Relaxed structures: Tl3Cu3Ta2S8

In Tl3Cu3Ta2S8, one S atom in 16 (site 1 of 4) was replaced by As or Se. All runs used one cell of 32 atoms, in which the atoms and the lattice relaxed.

Tl3Cu3Ta2S8 (P1), relaxed in HSE06:
32
Lattice="0.7641 5.6076 -7.6127 0.7647 -5.6096 -7.6142 -10.196 2.8048 -0.1248" pbc="T T T"
Tl -4.82 0.453 -13.596
Cu -1.189 1.318 -12.751
S -3.025 2.745 -12.404
S -7.102 2.587 -11.966
Cu 1.147 -1.483 -11.421
S -0.8 -0.218 -10.999
S -4.877 -0.059 -10.56
Cu -6.714 -1.487 -10.215
Cu -6.714 4.122 -10.214
Ta -6.632 1.318 -10.119
S -8.471 0.026 -9.67
S -8.471 5.635 -9.67
Tl -3.082 -2.351 -9.369
Tl -3.083 3.258 -9.369
S -6.209 -2.871 -8.383
S -6.21 2.737 -8.382
Tl 0.764 -0.259 -7.615
Tl 0.764 5.349 -7.615
S -2.459 -0.066 -6.969
S -2.459 5.543 -6.969
Tl -5.584 0.454 -5.982
S -0.196 -2.777 -5.683
S -0.197 2.832 -5.682
Ta -2.035 -1.485 -5.233
Ta -2.036 4.123 -5.232
Cu -1.953 1.319 -5.138
S -3.79 2.746 -4.791
S -7.867 2.588 -4.353
Cu 0.383 -1.482 -3.807
S -1.564 -0.217 -3.385
S -5.642 -0.058 -2.946
Ta -7.396 1.319 -2.506

Tl3Cu3Ta2S8 (P1), relaxed in r2SCAN+rVV10:
32
Lattice="0.8031 5.5143 -7.1907 0.8033 -5.515 -7.1912 -9.6204 2.7575 -0.0084" pbc="T T T"
Cu -1.08 1.342 -12.088
S -2.907 2.702 -11.72
S -6.546 2.636 -11.254
Cu 1.205 -1.405 -10.786
S -0.665 -0.122 -10.327
S -4.304 -0.055 -9.861
Cu -6.131 -1.415 -9.493
Cu -6.131 4.099 -9.492
Ta -6.036 1.34 -9.418
S -7.884 0.042 -8.951
S -7.884 5.556 -8.95
Tl -2.469 -2.72 -8.682
Tl -2.469 2.795 -8.681
S -5.564 -2.759 -7.686
S -5.564 2.755 -7.686
Tl 0.803 -0.01 -7.192
Tl 0.803 5.504 -7.192
S -2.45 -0.001 -6.704
S -2.45 5.513 -6.704
Tl -5.545 0.037 -5.709
Tl -5.545 5.552 -5.709
S -0.13 -2.715 -5.44
S -0.13 2.799 -5.439
Ta -1.978 -1.417 -4.972
Ta -1.978 4.098 -4.972
Cu -1.883 1.342 -4.898
S -3.71 2.703 -4.529
S -7.349 2.636 -4.063
Cu 0.402 -1.405 -3.595
S -1.468 -0.121 -3.136
S -5.107 -0.054 -2.67
Ta -6.839 1.341 -2.227

As substituting for S (site 1 of 4) in Tl3Cu3Ta2S8 (P1), 1 in 16, spin-polarized, relaxed in HSE06:
32
Lattice="0.7353 5.5984 -7.5588 0.8226 -5.6188 -7.5634 -10.2635 2.8807 -0.1096" pbc="T T T"
Cu -1.202 1.348 -12.595
S -3.051 2.777 -12.291
S -7.148 2.689 -11.79
Cu 1.174 -1.48 -11.322
S -0.8 -0.244 -10.897
S -4.899 -0.031 -10.486
Cu -6.736 -1.453 -10.117
Ta -6.649 1.34 -10.015
Cu -6.744 4.163 -9.98
S -8.497 0.055 -9.587
As -8.69 5.554 -9.577
Tl -3.066 -2.387 -9.397
Tl -3.12 3.223 -9.238
S -6.248 -2.87 -8.291
S -6.187 2.705 -8.238
Tl 0.688 5.408 -7.752
Tl -9.421 2.741 -7.697
S -2.431 -0.096 -6.981
S -2.48 5.634 -6.927
Tl -5.571 5.989 -6.002
Tl -5.562 0.28 -5.932
S -0.204 2.896 -5.693
S -0.177 -2.746 -5.517
Ta -2.031 -1.446 -5.184
Cu -1.961 1.368 -5.214
Ta -2.054 4.165 -5.231
S -3.818 2.779 -4.877
S -7.9 2.65 -4.319
Cu 0.355 -1.352 -3.7
S -1.585 -0.084 -3.394
S -5.623 -0.016 -2.859
Ta -7.403 1.358 -2.498

As substituting for S (site 1 of 4) in Tl3Cu3Ta2S8 (P1), 1 in 16, spin-polarized, relaxed in PBEsol:
32
Lattice="0.7448 5.5285 -7.1858 0.7908 -5.4581 -7.1281 -9.6761 2.7885 -0.0752" pbc="T T T"
Cu -1.147 1.407 -11.996
S -2.986 2.763 -11.697
S -6.678 2.769 -11.179
Cu 1.148 -1.33 -10.709
S -0.74 -0.079 -10.27
S -4.41 -0.003 -9.9
Cu -6.233 -1.342 -9.498
Ta -6.134 1.39 -9.421
Cu -6.246 4.153 -9.376
S -7.99 0.102 -8.986
As -8.183 5.51 -8.965
Tl -2.704 -2.637 -8.729
Tl -2.604 2.863 -8.68
S -5.719 -2.645 -7.663
S -5.629 2.763 -7.66
Tl 0.75 5.462 -7.268
Tl -8.849 2.779 -7.219
S -2.398 -0.003 -6.754
S -2.43 5.57 -6.722
Tl -5.441 5.634 -5.835
Tl -5.439 0.141 -5.644
S -0.133 2.836 -5.442
S -0.134 -2.694 -5.284
Ta -1.991 -1.374 -4.967
Cu -1.892 1.381 -4.989
Ta -1.996 4.119 -5.007
S -3.737 2.712 -4.626
S -7.407 2.657 -4.107
Cu 0.344 -1.291 -3.515
S -1.515 -0.002 -3.183
S -5.148 -0.032 -2.608
Ta -6.909 1.369 -2.263

As substituting for S (site 1 of 4) in Tl3Cu3Ta2S8 (P1), 1 in 16, spin-polarized, relaxed in r2SCAN:
32
Lattice="0.785 5.5875 -7.3583 0.8386 -5.5212 -7.3024 -9.9186 2.8253 -0.0426" pbc="T T T"
Cu -1.117 1.422 -12.268
S -2.959 2.806 -11.957
S -6.819 2.78 -11.406
Cu 1.216 -1.349 -10.966
S -0.699 -0.093 -10.536
S -4.545 0.019 -10.109
Cu -6.371 -1.353 -9.709
Ta -6.277 1.409 -9.64
Cu -6.386 4.21 -9.597
S -8.131 0.12 -9.191
As -8.313 5.584 -9.192
Tl -2.736 -2.681 -8.941
Tl -2.685 2.874 -8.881
S -5.85 -2.713 -7.888
S -5.771 2.785 -7.881
Tl -9.057 2.828 -7.364
S -2.424 -0.025 -6.841
S -2.448 5.609 -6.818
Tl -5.532 5.689 -5.919
Tl -5.545 0.12 -5.771
S -0.151 2.879 -5.543
S -0.144 -2.7 -5.389
Cu -1.916 1.397 -5.079
Ta -2.008 4.166 -5.097
Ta -2.004 -1.387 -5.049
S -3.758 2.765 -4.717
S -7.605 2.694 -4.161
Cu 0.367 -1.303 -3.588
S -1.521 -0.012 -3.268
S -5.321 -0.009 -2.689
Ta -7.084 1.389 -2.334
Tl 0 -0.053 -0.073

As substituting for S (site 1 of 4) in Tl3Cu3Ta2S8 (P1), 1 in 16, spin-polarized, relaxed in r2SCAN+rVV10:
32
Lattice="0.753 5.578 -7.2199 0.809 -5.4852 -7.1437 -9.6405 2.8181 -0.0586" pbc="T T T"
Cu -1.135 1.442 -12.051
S -2.972 2.81 -11.728
S -6.611 2.805 -11.216
Cu 1.17 -1.321 -10.741
S -0.714 -0.049 -10.304
S -4.345 0.04 -9.909
Cu -6.165 -1.312 -9.496
Ta -6.062 1.438 -9.443
Cu -6.17 4.223 -9.409
S -7.921 0.152 -8.975
As -8.105 5.586 -9.001
Tl -2.501 -2.742 -8.708
Tl -2.424 2.798 -8.694
S -5.608 -2.665 -7.689
S -5.527 2.813 -7.699
Tl -8.81 2.853 -7.213
S -2.452 -0.004 -6.749
S -2.481 5.586 -6.736
Tl -5.57 5.632 -5.834
Tl -5.56 0.099 -5.704
S -0.147 2.876 -5.472
S -0.138 -2.677 -5.329
Ta -2.002 -1.368 -4.969
Cu -1.906 1.405 -4.993
Ta -2.01 4.16 -5.012
S -3.74 2.752 -4.604
S -7.37 2.718 -4.115
Cu 0.354 -1.291 -3.519
S -1.51 0.004 -3.185
S -5.099 0.003 -2.656
Ta -6.846 1.407 -2.288
Tl -0.001 0.011 -0.051

Se substituting for S (site 1 of 4) in Tl3Cu3Ta2S8 (P1), 1 in 16, relaxed in HSE06:
32
Lattice="0.7421 5.6286 -7.6616 0.7555 -5.6138 -7.6477 -10.1747 2.8222 -0.1464" pbc="T T T"
Cu -1.218 1.341 -12.824
S -3.058 2.77 -12.492
S -7.098 2.612 -12.036
Cu 1.122 -1.473 -11.476
S -0.827 -0.204 -11.072
S -4.882 -0.063 -10.675
Cu -6.714 -1.48 -10.301
Cu -6.684 4.124 -10.265
Ta -6.622 1.321 -10.205
S -8.47 0.041 -9.754
Se -8.603 5.622 -9.639
Tl -3.061 -2.31 -9.463
Tl -3.037 3.305 -9.456
S -6.193 -2.84 -8.454
S -6.173 2.718 -8.456
Tl -9.404 2.547 -7.798
Tl -9.384 8.268 -7.716
S -2.461 -0.06 -7.022
S -2.461 5.566 -7.013
Tl -5.591 6.087 -6.059
Tl -5.599 0.47 -5.999
S -0.206 -2.767 -5.705
S -0.206 2.849 -5.712
Ta -2.051 -1.476 -5.279
Ta -2.044 4.143 -5.277
Cu -1.97 1.335 -5.192
S -3.802 2.767 -4.846
S -7.859 2.578 -4.378
Cu 0.352 -1.455 -3.833
S -1.596 -0.196 -3.435
S -5.64 -0.042 -2.949
Ta -7.394 1.333 -2.513

Se substituting for S (site 1 of 4) in Tl3Cu3Ta2S8 (P1), 1 in 16, relaxed in PBEsol:
32
Lattice="0.7856 5.5104 -7.2327 0.7977 -5.4694 -7.2007 -9.6605 2.7561 -0.0357" pbc="T T T"
Tl -8.055 2.759 -14.414
Cu -1.092 1.365 -12.124
S -2.929 2.71 -11.783
S -6.59 2.642 -11.309
Cu -8.469 1.379 -10.859
S -0.678 -0.098 -10.378
S -4.359 -0.05 -9.928
Cu -6.187 -1.392 -9.56
Cu -6.161 4.08 -9.552
Ta -6.096 1.343 -9.477
S -7.948 0.048 -9.042
Se -8.084 5.501 -8.948
Tl -2.644 -2.558 -8.77
Tl -2.623 2.916 -8.764
S -5.663 -2.68 -7.723
S -5.645 2.762 -7.738
Tl -8.856 2.611 -7.231
S -2.403 0.022 -6.751
S -2.399 5.523 -6.753
Tl -5.417 5.678 -5.751
Tl -5.42 0.206 -5.686
S -0.128 2.781 -5.451
S -0.132 -2.702 -5.428
Ta -1.982 -1.399 -5.006
Ta -1.969 4.088 -5.021
Cu -1.886 1.347 -4.935
S -3.715 2.698 -4.586
S -7.386 2.607 -4.089
Cu 0.381 -1.356 -3.626
S -1.49 -0.096 -3.177
S -5.164 -0.045 -2.66
Ta -6.912 1.339 -2.23

Se substituting for S (site 1 of 4) in Tl3Cu3Ta2S8 (P1), 1 in 16, relaxed in r2SCAN:
32
Lattice="0.819 5.5774 -7.3957 0.8321 -5.5278 -7.3567 -9.8702 2.7883 -0.0157" pbc="T T T"
Tl -8.196 2.816 -14.712
Cu -1.077 1.386 -12.38
S -2.913 2.764 -12.03
S -6.728 2.672 -11.52
Cu 1.24 -1.386 -11.059
S -0.654 -0.102 -10.625
S -4.485 -0.023 -10.14
Cu -6.311 -1.397 -9.761
Cu -6.281 4.138 -9.758
Ta -6.225 1.37 -9.691
S -8.075 0.075 -9.236
Se -8.206 5.591 -9.149
Tl -2.676 -2.609 -8.961
Tl -2.662 2.922 -8.955
S -5.772 -2.726 -7.932
S -5.758 2.782 -7.949
Tl -9.032 2.671 -7.364
S -2.431 -0.003 -6.839
S -2.422 5.561 -6.847
Tl -5.521 5.739 -5.858
Tl -5.524 0.2 -5.801
S -0.146 -2.714 -5.524
S -0.144 2.829 -5.548
Ta -1.997 -1.414 -5.087
Ta -1.985 4.136 -5.108
Cu -1.908 1.363 -5.029
S -3.736 2.747 -4.675
S -7.56 2.637 -4.141
Cu 0.397 -1.366 -3.702
S -1.499 -0.102 -3.264
S -5.322 -0.024 -2.72
Ta -7.069 1.362 -2.289

Se substituting for S (site 1 of 4) in Tl3Cu3Ta2S8 (P1), 1 in 16, relaxed in r2SCAN+rVV10:
32
Lattice="0.7985 5.5531 -7.2329 0.8157 -5.4986 -7.1901 -9.6263 2.779 -0.0142" pbc="T T T"
Cu -1.084 1.395 -12.119
S -2.914 2.754 -11.752
S -6.535 2.684 -11.29
Cu 1.213 -1.367 -10.81
S -0.655 -0.075 -10.361
S -4.294 -0.009 -9.905
Cu -6.112 -1.368 -9.515
Ta -6.024 1.385 -9.458
Cu -6.085 4.14 -9.531
S -7.875 0.089 -8.986
Se -8.003 5.579 -8.918
Tl -2.444 -2.707 -8.715
Tl -2.442 2.801 -8.711
S -5.539 -2.701 -7.706
S -5.536 2.795 -7.725
Tl -8.797 -2.684 -7.167
Tl -8.812 2.72 -7.194
S -2.457 0.007 -6.728
S -2.446 5.545 -6.742
Tl -5.541 5.622 -5.761
Tl -5.541 0.107 -5.718
S -0.139 2.823 -5.464
S -0.141 -2.69 -5.44
Ta -1.994 -1.393 -4.98
Ta -1.983 4.129 -5.006
Cu -1.896 1.37 -4.932
S -3.719 2.737 -4.562
S -7.343 2.66 -4.075
Cu 0.393 -1.342 -3.625
S -1.479 -0.076 -3.162
S -5.11 -0.016 -2.672
Ta -6.844 1.373 -2.23
